Crystal record: CsCuTlBi (R3m)

CsCuTlBi was modelled from CsLiTlBi (R3m) by replacing Li by Cu.

How was it computed?
Structure relaxed by r2SCAN in the program VASP. Relaxed separately: PBEsol (GPAW), the machine-learned potential MACE-MPA-0 and LDA (VASP).

Computing times, on virtual CPUs of a shared Intel Xeon server
Method | k-points | One run
r2SCAN (VASP) | 9×9×9 | not given
r2SCAN (GPAW) | 9×9×9 | 6.3 min on 8 CPUs
PBEsol (GPAW) | 9×9×9 | 5.9 min on 2 CPUs
LDA (VASP) | 9×9×9 | not given
MGGAC (VASP) | 9×9×9 | not given
HSE06 (VASP) | 5×5×5 | not given
MACE-MPA-0 | n/a | under 1 s on 1 CPU
One run is the wall time to compute the 4-atom cell from scratch, at fixed geometry with those k-points, plus any analysis of its bands, orbitals and charges, which differs between methods.

The Fermi velocity is from interpolated bands, which at times puts it 10 to 20% too low. The density of states is a broadened average over interpolated bands, and can be 20% or more from the value at the Fermi level itself.

Where are the atoms?
The crystal is trigonal (R3m). Its primitive cell in extended XYZ format, in Å:
4
Lattice="-2.3191 4.0168 0 2.3191 4.0168 0 -2.3191 -1.3389 -7.5361" pbc="T T T"
Cu -2.319 4.017 -4.25
Cs -2.319 4.017 -0.001
Tl 0 2.678 -2.801
Bi -2.319 1.339 -4.718

What does the calculation predict?
Property | Method and value
Formation energy (eV/atom) | r2SCAN gives −0.151, PBEsol gives −0.098, MACE-MPA-0 gives −0.104
Volume per atom (Å³) | r2SCAN gives 35.10, PBEsol gives 33.59, MACE-MPA-0 gives 35.94, LDA gives 32.17
Bulk modulus (GPa) | MACE-MPA-0 gives 18
Density of states at E_F (states/eV per atom) | r2SCAN gives 0.20, PBEsol gives 0.25, LDA gives 0.26
Highest phonon at Γ (cm⁻¹) | PBEsol gives 145, MACE-MPA-0 gives 124
Mean Fermi velocity (10⁵ m/s) | r2SCAN gives 3.7, PBEsol gives 4.2, LDA gives 4.3

It has no band gap in r2SCAN.

What is known of its stability?
At 0 K, PBEsol finds no imaginary vibration at the zone centre.